Relaxed structures: HgBiAs

In HgBiAs, a fraction x of the Hg atoms was replaced by Cd. Every composition used one cell of 12 atoms with 4 of these sites, and the atoms and the lattice relaxed.

HgBiAs (P3m1), relaxed in r2SCAN (our DFT code):
{"group": "P3m1", "cell": {"a": 4.151, "c": 5.844}, "sites": [["As", "1c", "2/3", "1/3", 0.6589], ["Bi", "1b", "1/3", "2/3", 0.4035], ["Hg", "1a", 0, 0, 0.0012]]}

HgBiAs (P3m1), relaxed in PBEsol (our DFT code):
{"group": "P3m1", "cell": {"a": 4.076, "c": 5.511}, "sites": [["As", "1b", "1/3", "2/3", 0.3207], ["Bi", "1a", 0, 0, 0.6109], ["Hg", "1c", "2/3", "1/3", 0.0048]]}

HgBiAs (P3m1), relaxed in rMS-RPBEl (VASP):
{"group": "P3m1", "cell": {"a": 4.131, "c": 5.718}, "sites": [["As", "1c", "2/3", "1/3", 0.6685], ["Bi", "1b", "1/3", "2/3", 0.3983], ["Hg", "1a", 0, 0, 0.9968]]}

HgBiAs (P3m1), relaxed in r2SCAN+SOC (our DFT code):
{"group": "P3m1", "cell": {"a": 4.18, "c": 5.54}, "sites": [["As", "1c", "2/3", "1/3", 0.6745], ["Bi", "1b", "1/3", "2/3", 0.3968], ["Hg", "1a", 0, 0, 0.9923]]}

HgBiAs (P3m1), relaxed in HSE06 (our DFT code):
{"group": "P3m1", "cell": {"a": 4.127, "c": 5.975}, "sites": [["As", "1b", "1/3", "2/3", 0.6559], ["Bi", "1a", 0, 0, 0.4074], ["Hg", "1c", "2/3", "1/3", 0.0003]]}

CdHg3Bi4As4 (P3m1), relaxed in PBEsol (our DFT code):
{"group": "P3m1", "cell": {"a": 8.147, "c": 5.449}, "sites": [["As", "1b", "1/3", "2/3", 0.3175], ["As", "3d", 0.3319, 0.166, 0.3139], ["Bi", "1c", "2/3", "1/3", 0.6154], ["Bi", "3d", 0.1646, 0.3292, 0.6137], ["Cd", "1a", 0, 0, 0.0183], ["Hg", "3d", 0.0018, 0.5009, 0.0038]]}

CdHg3Bi4As4 (P3m1), relaxed in r2SCAN+SOC (our DFT code):
{"group": "P3m1", "cell": {"a": 8.347, "c": 5.441}, "sites": [["As", "1b", "1/3", "2/3", 0.3167], ["As", "3d", 0.3298, 0.1649, 0.3156], ["Bi", "1c", "2/3", "1/3", 0.6117], ["Bi", "3d", 0.1642, 0.3285, 0.608], ["Cd", "1a", 0, 0, 0.0225], ["Hg", "3d", 0.0019, 0.501, 0.008]]}

CdHg3Bi4As4 (P3m1), relaxed in HSE06 (our DFT code):
{"group": "P3m1", "cell": {"a": 8.241, "c": 5.772}, "sites": [["As", "1b", "1/3", "2/3", 0.6641], ["As", "3d", 0.3279, 0.164, 0.6666], ["Bi", "1c", "2/3", "1/3", 0.4058], ["Bi", "3d", 0.1644, 0.3289, 0.4001], ["Cd", "1a", 0, 0, 0.9857], ["Hg", "3d", 0.0013, 0.5006, 0.9996]]}

CdHgBi2As2 (Pm), relaxed in r2SCAN (our DFT code):
{"group": "Pm", "cell": {"a": 5.56, "b": 4.109, "c": 7.186, "beta": 90.53}, "sites": [["As", "1a", 0.3212, 0, 0.8364], ["As", "1b", 0.3197, 0.5, 0.3247], ["Bi", "1a", 0.6056, 0, 0.1617], ["Bi", "1b", 0.6114, 0.5, 0.6771], ["Cd", "1b", 0.0155, 0.5, 0.002], ["Hg", "1a", 0.9995, 0, 0.4981]]}

CdHgBi2As2 (Pm), relaxed in PBEsol (our DFT code):
{"group": "Pm", "cell": {"a": 5.418, "b": 4.063, "c": 7.061, "beta": 90.03}, "sites": [["As", "1a", 0.6878, 0, 0.3325], ["As", "1b", 0.6918, 0.5, 0.8341], ["Bi", "1a", 0.3817, 0, 0.6714], ["Bi", "1b", 0.386, 0.5, 0.1617], ["Cd", "1a", 0.9824, 0, 0.0028], ["Hg", "1b", 0.9975, 0.5, 0.4975]]}

CdHgBi2As2 (Pm), relaxed in rMS-RPBEl (VASP):
{"group": "Pm", "cell": {"a": 5.56, "b": 4.094, "c": 7.12, "beta": 90.07}, "sites": [["As", "1a", 0.6844, 0, 0.8354], ["As", "1b", 0.6823, 0.5, 0.3315], ["Bi", "1a", 0.3915, 0, 0.1614], ["Bi", "1b", 0.3876, 0.5, 0.6717], ["Cd", "1b", 0.984, 0.5, 0.0023], ["Hg", "1a", 0.9974, 0, 0.4977]]}

CdHgBi2As2 (Pm), relaxed in HSE06 (our DFT code):
{"group": "Pm", "cell": {"a": 5.671, "b": 4.083, "c": 7.124, "beta": 90.33}, "sites": [["As", "1a", 0.3247, 0, 0.327], ["As", "1b", 0.3243, 0.5, 0.8365], ["Bi", "1a", 0.6056, 0, 0.6747], ["Bi", "1b", 0.6022, 0.5, 0.1615], ["Cd", "1a", 0.0159, 0, 0.0025], ["Hg", "1b", 0.0001, 0.5, 0.4979]]}

Cd3HgBi4As4 (P3m1), relaxed in PBEsol (our DFT code):
{"group": "P3m1", "cell": {"a": 8.124, "c": 5.399}, "sites": [["As", "1a", 0, 0, 0.3022], ["As", "3d", 0.0001, 0.5, 0.3071], ["Bi", "1b", "1/3", "2/3", 0.6135], ["Bi", "3d", 0.3277, 0.1639, 0.6195], ["Cd", "3d", 0.1683, 0.3366, 0.0165], ["Hg", "1c", "2/3", "1/3", 0.0008]]}

Cd3HgBi4As4 (P3m1), relaxed in r2SCAN+SOC (our DFT code):
{"group": "P3m1", "cell": {"a": 8.338, "c": 5.343}, "sites": [["As", "1c", "2/3", "1/3", 0.6981], ["As", "3d", 0.1654, 0.3308, 0.6984], ["Bi", "1a", 0, 0, 0.3942], ["Bi", "3d", 0.5037, 0.0073, 0.3803], ["Cd", "3d", 0.3311, 0.1655, 0.9778], ["Hg", "1b", "1/3", "2/3", 0.9928]]}

Cd3HgBi4As4 (P3m1), relaxed in HSE06 (our DFT code):
{"group": "P3m1", "cell": {"a": 8.176, "c": 5.598}, "sites": [["As", "1a", 0, 0, 0.3162], ["As", "3d", 0.0033, 0.5016, 0.3175], ["Bi", "1b", "1/3", "2/3", 0.6018], ["Bi", "3d", 0.3256, 0.1628, 0.6095], ["Cd", "3d", 0.1685, 0.3369, 0.0159], ["Hg", "1c", "2/3", "1/3", 0.9988]]}

CdBiAs (P3m1), relaxed in r2SCAN (our DFT code):
{"group": "P3m1", "cell": {"a": 4.099, "c": 5.472}, "sites": [["As", "1b", "1/3", "2/3", 0.3067], ["Bi", "1a", 0, 0, 0.6149], ["Cd", "1c", "2/3", "1/3", 0.0148]]}

CdBiAs (P3m1), relaxed in PBEsol (our DFT code):
{"group": "P3m1", "cell": {"a": 4.052, "c": 5.392}, "sites": [["As", "1b", "1/3", "2/3", 0.3019], ["Bi", "1a", 0, 0, 0.6196], ["Cd", "1c", "2/3", "1/3", 0.0148]]}

CdBiAs (P3m1), relaxed in rMS-RPBEl (VASP):
{"group": "P3m1", "cell": {"a": 4.088, "c": 5.492}, "sites": [["As", "1c", "2/3", "1/3", 0.3066], ["Bi", "1b", "1/3", "2/3", 0.6153], ["Cd", "1a", 0, 0, 0.0145]]}

CdBiAs (P3m1), relaxed in r2SCAN+SOC (our DFT code):
{"group": "P3m1", "cell": {"a": 4.162, "c": 5.317}, "sites": [["As", "1c", "2/3", "1/3", 0.7048], ["Bi", "1b", "1/3", "2/3", 0.3803], ["Cd", "1a", 0, 0, 0.9784]]}

CdBiAs (P3m1), relaxed in HSE06 (our DFT code):
{"group": "P3m1", "cell": {"a": 4.075, "c": 5.564}, "sites": [["As", "1c", "2/3", "1/3", 0.3114], ["Bi", "1a", 0, 0, 0.61], ["Cd", "1b", "1/3", "2/3", 0.015]]}
